Relaxed structures: B5N4P

In B5N4P, one N atom in 16 was replaced by C or S. All runs used one cell of 40 atoms, in which the atoms and the lattice relaxed.

B5N4P (I-4), relaxed in r2SCAN+D3(BJ)-ATM:
{"group": "I-4", "cell": {"a": 6.035, "c": 3.815}, "sites": [["B", "2a", 0, 0, 0], ["B", "8g", 0.1103, 0.2786, 0.4689], ["N", "8g", 0.0971, 0.8078, 0.2525], ["P", "2d", 0, 0.5, 0.75]]}

C substituting for N in B5N4P (I-4), 1 in 16, relaxed in r2SCAN:
40
Lattice="-0.0113 6.0517 -3.8337 -0.0128 6.0515 3.8332 6.0529 -0.0119 -3.8347" pbc="T T T"
B 4.359 5.382 -5.869
B 5.361 7.734 -5.629
N 5.449 4.87 -4.789
P 3.013 6.038 -4.79
N 4.172 8.48 -4.782
B 4.695 9.747 -3.962
B 4.707 3.679 -3.942
B 6.037 6.047 -3.828
B -0.003 6.051 -3.833
B 2.353 4.686 -3.708
B 3.676 7.379 -3.712
N 4.872 0.588 -2.872
N 3.62 4.167 -2.892
C 1.158 5.405 -2.89
N 4.877 6.642 -2.872
N 2.43 7.908 -2.886
N 3.596 10.239 -2.892
B 4.35 5.372 -2.043
B 1.657 6.745 -2.009
B 3.024 3.021 -1.915
B 3.011 9.072 -1.925
B 5.373 7.739 -1.795
B 0.675 4.363 -1.744
N 0.58 1.18 -0.988
N 5.441 4.873 -0.995
P 3.004 6.044 -0.972
N 0.558 7.225 -0.957
N 4.177 8.479 -0.956
N 1.857 9.649 -0.979
N 1.856 3.595 -0.939
B 1.341 2.346 -0.112
B 1.332 8.428 -0.112
B 2.35 4.713 0.122
B 3.68 7.381 0.12
N 2.426 7.908 0.941
P -0.001 3.018 0.956
N 1.151 5.463 0.966
P -0.013 9.105 0.951
B 1.671 6.715 1.802
B 0.656 4.363 2.031

C substituting for N in B5N4P (I-4), 1 in 16, relaxed in PBEsol:
40
Lattice="-0.0132 6.0332 -3.8247 -0.0152 6.0322 3.8231 6.0355 -0.0137 -3.8255" pbc="T T T"
B 4.349 5.358 -5.861
B 5.337 7.705 -5.61
N 5.431 4.854 -4.777
P 3.002 6.018 -4.778
N 4.156 8.451 -4.771
B 4.674 9.722 -3.959
B 4.691 3.671 -3.939
B -0.008 6.034 -3.825
B 6.017 6.026 -3.82
B 2.343 4.663 -3.696
B 3.669 7.358 -3.697
N 4.858 0.586 -2.866
N 3.609 4.152 -2.885
C 1.152 5.387 -2.882
N 4.861 6.621 -2.866
N 2.419 7.882 -2.879
N 3.583 10.207 -2.886
B 4.338 5.348 -2.046
B 1.645 6.729 -2.012
B 3.014 3.01 -1.91
B 3 9.042 -1.922
B 5.348 7.711 -1.788
B 0.677 4.351 -1.731
N 0.579 1.176 -0.985
N 5.423 4.858 -0.993
P 2.991 6.023 -0.972
N 0.554 7.203 -0.954
N 4.162 8.45 -0.956
N 1.849 9.62 -0.978
N 1.85 3.583 -0.937
B 1.339 2.331 -0.117
B 1.326 8.394 -0.118
B 2.336 4.695 0.127
B 3.672 7.36 0.123
N 2.415 7.882 0.938
P -0.016 9.08 0.948
P -0.002 3.009 0.954
N 1.145 5.445 0.963
B 1.661 6.699 1.791
B 0.658 4.353 2.033

C substituting for N in B5N4P (I-4), 1 in 16, relaxed in r2SCAN+D3(BJ)-ATM:
40
Lattice="-0.0115 6.0405 -3.8268 -0.0132 6.0401 3.8261 6.0419 -0.0122 -3.8278" pbc="T T T"
B 4.351 5.371 -5.859
B 5.35 7.719 -5.618
N 5.439 4.861 -4.781
P 3.007 6.026 -4.781
N 4.164 8.464 -4.774
B 4.686 9.73 -3.955
B 4.699 3.672 -3.936
B -0.004 6.04 -3.826
B 6.025 6.035 -3.822
B 2.348 4.677 -3.701
B 3.67 7.365 -3.704
N 4.863 0.587 -2.867
N 3.613 4.159 -2.887
C 1.155 5.394 -2.884
N 4.868 6.629 -2.867
N 2.425 7.893 -2.881
N 3.589 10.22 -2.887
B 4.342 5.361 -2.04
B 1.653 6.733 -2.006
B 3.019 3.015 -1.912
B 3.005 9.055 -1.922
B 5.362 7.724 -1.792
B 0.674 4.355 -1.74
N 0.579 1.178 -0.986
N 5.431 4.864 -0.993
P 2.998 6.032 -0.971
N 0.556 7.211 -0.955
N 4.169 8.462 -0.955
N 1.853 9.631 -0.978
N 1.852 3.588 -0.938
B 1.338 2.341 -0.112
B 1.329 8.411 -0.112
B 2.345 4.704 0.122
B 3.674 7.368 0.12
N 2.421 7.893 0.939
P -0.014 9.088 0.949
P -0.001 3.013 0.954
N 1.148 5.453 0.964
B 1.667 6.703 1.798
B 0.655 4.355 2.027

S substituting for N in B5N4P (I-4), 1 in 16, relaxed in r2SCAN:
40
Lattice="-0.0198 6.1267 -3.8673 -0.0138 6.1208 3.858 6.1131 -0.0138 -3.8579" pbc="T T T"
B 4.396 5.452 -5.932
B 5.416 7.837 -5.66
P 3.055 6.126 -4.854
N 5.481 4.914 -4.794
N 4.206 8.585 -4.815
B 4.77 3.693 -3.97
B 4.726 9.869 -3.994
B 2.538 4.646 -3.864
B 6.088 6.109 -3.847
B 3.717 7.464 -3.746
N 4.915 0.607 -2.898
N 3.672 4.188 -2.916
S 1.176 5.51 -2.892
N 4.907 6.698 -2.899
N 2.477 8.037 -2.898
P 6.071 9.173 -2.904
N 3.628 10.376 -2.919
B 4.363 5.431 -2.085
B 3.058 9.189 -1.954
B 3.053 3.031 -1.923
B 1.759 6.989 -1.947
B 5.394 7.818 -1.842
B 0.602 4.259 -1.634
N 0.565 1.194 -1.014
N 5.459 4.943 -1.026
P 3.046 6.122 -0.954
N 4.215 8.579 -0.967
N 1.89 9.743 -0.992
N 1.87 3.615 -0.91
N 0.566 7.336 -0.946
B 1.359 2.375 -0.09
B 5.934 6.187 -0.15
B 1.338 8.529 -0.099
B 2.366 4.769 0.125
B 3.704 7.476 0.125
P 0.004 3.047 0.976
N 1.155 5.528 0.974
N 2.438 8.002 0.961
B 1.678 6.785 1.81
B 0.653 4.425 2.027

S substituting for N in B5N4P (I-4), 1 in 16, relaxed in PBEsol:
40
Lattice="-0.0211 6.1077 -3.8554 -0.0163 6.1032 3.8483 6.0925 -0.0164 -3.8481" pbc="T T T"
B 4.385 5.426 -5.917
B 5.388 7.806 -5.637
N 5.458 4.899 -4.78
P 3.042 6.108 -4.84
N 4.19 8.557 -4.801
B 4.75 3.685 -3.966
B 4.704 9.845 -3.991
B 2.526 4.625 -3.85
B 6.066 6.089 -3.838
B 3.709 7.445 -3.73
N 4.898 0.605 -2.888
N 3.66 4.172 -2.906
S 1.169 5.492 -2.882
N 4.889 6.677 -2.89
N 2.467 8.013 -2.891
P 6.047 9.145 -2.897
N 3.614 10.344 -2.909
B 4.349 5.405 -2.086
B 3.04 3.023 -1.914
B 1.748 6.977 -1.942
B 3.046 9.161 -1.949
B 5.366 7.79 -1.828
B 0.603 4.248 -1.618
N 0.567 1.193 -1.01
N 5.438 4.924 -1.024
P 3.034 6.099 -0.951
N 4.197 8.551 -0.964
N 1.877 9.713 -0.992
N 1.866 3.602 -0.906
N 0.56 7.313 -0.941
B 5.906 6.169 -0.153
B 1.358 2.356 -0.099
B 1.334 8.498 -0.106
B 2.349 4.75 0.131
B 3.693 7.457 0.129
P 0.004 3.038 0.973
N 1.15 5.51 0.972
N 2.425 7.977 0.958
B 1.667 6.772 1.799
B 0.659 4.412 2.033

S substituting for N in B5N4P (I-4), 1 in 16, relaxed in r2SCAN+D3(BJ)-ATM:
40
Lattice="-0.0199 6.1152 -3.8597 -0.0143 6.1095 3.8507 6.1014 -0.0142 -3.8508" pbc="T T T"
B 4.387 5.441 -5.92
B 5.405 7.821 -5.648
N 5.47 4.905 -4.784
P 3.049 6.115 -4.845
N 4.198 8.569 -4.806
B 4.761 3.686 -3.963
B 4.717 9.851 -3.987
B 2.532 4.637 -3.857
B 6.076 6.097 -3.841
B 3.71 7.45 -3.739
N 4.906 0.606 -2.893
N 3.664 4.18 -2.91
S 1.173 5.5 -2.886
N 4.898 6.686 -2.894
N 2.472 8.022 -2.892
P 6.058 9.155 -2.899
N 3.621 10.356 -2.913
B 4.354 5.42 -2.082
B 3.052 9.172 -1.951
B 3.046 3.026 -1.919
B 1.756 6.976 -1.942
B 5.382 7.803 -1.838
B 0.601 4.251 -1.63
N 0.564 1.192 -1.011
N 5.448 4.933 -1.024
P 3.041 6.11 -0.952
N 4.206 8.563 -0.966
N 1.886 9.725 -0.991
N 1.867 3.608 -0.908
N 0.564 7.322 -0.944
B 5.922 6.176 -0.15
B 1.356 2.369 -0.091
B 1.335 8.513 -0.1
B 2.361 4.76 0.125
B 3.696 7.462 0.124
P 0.003 3.041 0.974
N 1.152 5.518 0.972
N 2.433 7.987 0.959
B 1.674 6.773 1.806
B 0.653 4.416 2.025
